Relaxed structures: W2TiMoTe8

One point defect at a time was put into W2TiMoTe8: Ti-on-Te antisite (next to 1 Mo and 2 W); Te interstitial; Cu interstitial. The perfect cell has 24 atoms. Its lattice was held, and the atoms relaxed.

A neutral Ti-on-Te antisite (next to 1 Mo and 2 W) in W2TiMoTe8 (Pmm2), 24-atom cell, relaxed in r2SCAN+rVV10:
24
Lattice="-7.147 0 0 3.5735 0 6.2334 0 14.0365 0" pbc="T T T"
W -5.299 7.062 0.911
W -1.848 7.062 0.911
Te -5.356 1.744 1.093
Te -1.791 1.744 1.093
Te -5.343 12.191 1.09
Te -1.804 12.191 1.09
Te -3.573 5.294 2.036
Te 0 5.341 1.995
Te -3.574 8.83 2.04
Te 0 8.76 2.014
Mo -3.573 13.991 2.106
Mo 0 13.987 2.159
Te -3.573 1.728 4.183
Te 0 1.747 4.196
Ti 0 7.026 4.239
Ti -3.573 7.068 4.214
Te -3.573 12.221 4.177
Ti 0 12.283 4.206
Te -1.793 5.198 5.149
Te 1.794 5.198 5.149
Te -1.766 8.923 5.137
Te 1.766 8.923 5.137
W -1.749 13.998 5.238
W 1.749 13.998 5.238

A neutral Ti-on-Te antisite (next to 1 Mo and 2 W) in W2TiMoTe8 (Pmm2), 24-atom cell, relaxed in rVV10:
24
Lattice="-7.2619 0 0 3.631 0 6.3279 0 14.0704 0" pbc="T T T"
W -5.348 7.071 0.936
W -1.914 7.071 0.936
Te -5.442 1.774 1.102
Te -1.82 1.774 1.102
Te -5.431 12.206 1.105
Te -1.831 12.206 1.105
Te 0 5.339 2.028
Te 0 8.781 2.048
Te -3.631 5.252 2.085
Te -3.631 8.889 2.09
Mo -3.631 14.035 2.13
Mo 0 14.026 2.223
Te -3.631 1.747 4.248
Te -3.631 12.24 4.24
Ti 0 12.276 4.244
Te 0 1.832 4.252
Ti 0 7.035 4.312
Ti -3.631 7.08 4.263
Te -1.823 5.189 5.23
Te 1.823 5.189 5.23
Te -1.793 8.956 5.218
Te 1.793 8.956 5.218
W -1.735 14.03 5.295
W 1.735 14.03 5.295

A neutral Te interstitial in W2TiMoTe8 (Pmm2), 24-atom cell, relaxed in r2SCAN+rVV10 (doubtful: a reported test of magnetic order or of stability may not show what is said of it):
25
Lattice="-7.147 0 0 3.5735 0 6.2334 0 14.0365 0" pbc="T T T"
W -3.897 7.018 0.021
Te -1.839 1.77 1.034
Te -1.839 12.267 1.034
Te -5.399 1.775 1.051
Te -5.399 12.262 1.051
Te -6.133 7.018 1.263
W -1.606 7.018 1.33
Mo -3.614 0 2.085
Mo -0.048 0 2.075
Te -3.542 5.242 2.157
Te -3.542 8.794 2.157
Te -0.293 4.698 2.312
Te -0.293 9.339 2.312
Ti -0.037 7.018 3.735
Te -0.022 1.743 4.176
Te -3.605 1.788 4.154
Te -3.605 12.248 4.154
Te -0.022 12.294 4.176
Ti -3.399 7.018 4.275
Te -1.772 4.961 5.105
Te -1.772 9.075 5.105
W -1.837 0 5.216
W 1.781 0 5.209
Te 1.747 5.328 5.285
Te 1.747 8.708 5.285

A neutral Te interstitial in W2TiMoTe8 (Pmm2), 24-atom cell, relaxed in rVV10 (doubtful: a reported test of magnetic order or of stability may not show what is said of it):
25
Lattice="-7.2619 0 0 3.631 0 6.3279 0 14.0704 0" pbc="T T T"
W -3.959 7.035 0.019
Te -1.875 1.798 1.047
Te -1.875 12.273 1.047
Te -5.488 1.806 1.068
Te -5.488 12.265 1.068
Te -6.224 7.035 1.308
W -1.634 7.035 1.35
Mo -3.676 0 2.117
Mo -0.052 0 2.102
Te -3.597 5.224 2.19
Te -3.597 8.846 2.19
Te -0.298 4.678 2.343
Te -0.298 9.392 2.343
Ti -0.058 7.035 3.794
Te -3.664 1.821 4.217
Te -0.021 1.765 4.242
Te -3.664 12.249 4.217
Te -0.021 12.305 4.242
Ti -3.437 7.035 4.332
Te -1.801 4.95 5.19
Te -1.801 9.12 5.19
W -1.871 0 5.297
W 1.814 0 5.289
Te 1.784 5.325 5.353
Te 1.784 8.745 5.353

A neutral Cu interstitial in W2TiMoTe8 (Pmm2), 24-atom cell, relaxed in r2SCAN+rVV10:
25
Lattice="-7.147 0 0 3.5735 0 6.2334 0 14.0365 0" pbc="T T T"
W -5.432 6.971 0.823
W -1.858 6.922 1.001
Te -5.432 1.775 1.085
Te -1.858 1.785 1.084
Te -5.432 12.248 1.081
Te -1.858 12.258 1.081
Te -3.57 8.792 1.955
Te -0.146 8.792 1.955
Mo -3.645 14.034 2.112
Mo -0.071 14.034 2.112
Te -3.671 5.278 2.155
Te -0.046 5.278 2.155
Cu 1.715 7.723 3.17
Te -3.647 1.766 4.192
Te -0.07 1.766 4.192
Te -3.647 12.259 4.193
Te -0.069 12.259 4.193
Ti -3.562 6.875 4.506
Ti -0.155 6.875 4.506
W 1.715 -0.001 5.248
Te -1.858 8.899 5.154
W -1.858 14.034 5.247
Te -1.858 4.931 5.265
Te 1.715 5.06 5.276
Te 1.715 8.879 5.334

A neutral Cu interstitial in W2TiMoTe8 (Pmm2), 24-atom cell, relaxed in rVV10:
25
Lattice="-7.2619 0 0 3.631 0 6.3279 0 14.0704 0" pbc="T T T"
W -5.519 6.991 0.829
W -1.888 6.94 1.01
Te -5.519 1.802 1.102
Te -1.888 1.812 1.102
Te -5.519 12.247 1.098
Te -1.888 12.26 1.101
Te -3.627 8.843 1.986
Te -0.15 8.843 1.986
Mo -3.705 14.065 2.142
Mo -0.072 14.065 2.142
Te -3.726 5.273 2.193
Te -0.05 5.273 2.193
Cu 1.743 7.737 3.224
Te -3.707 1.79 4.254
Te -0.07 1.79 4.254
Te -3.706 12.259 4.254
Te -0.07 12.259 4.254
Ti -3.616 6.895 4.583
Ti -0.16 6.895 4.583
Te -1.888 8.949 5.224
Te -1.888 4.922 5.34
W -1.888 14.063 5.327
W 1.743 14.064 5.329
Te 1.743 5.051 5.351
Te 1.743 8.935 5.415
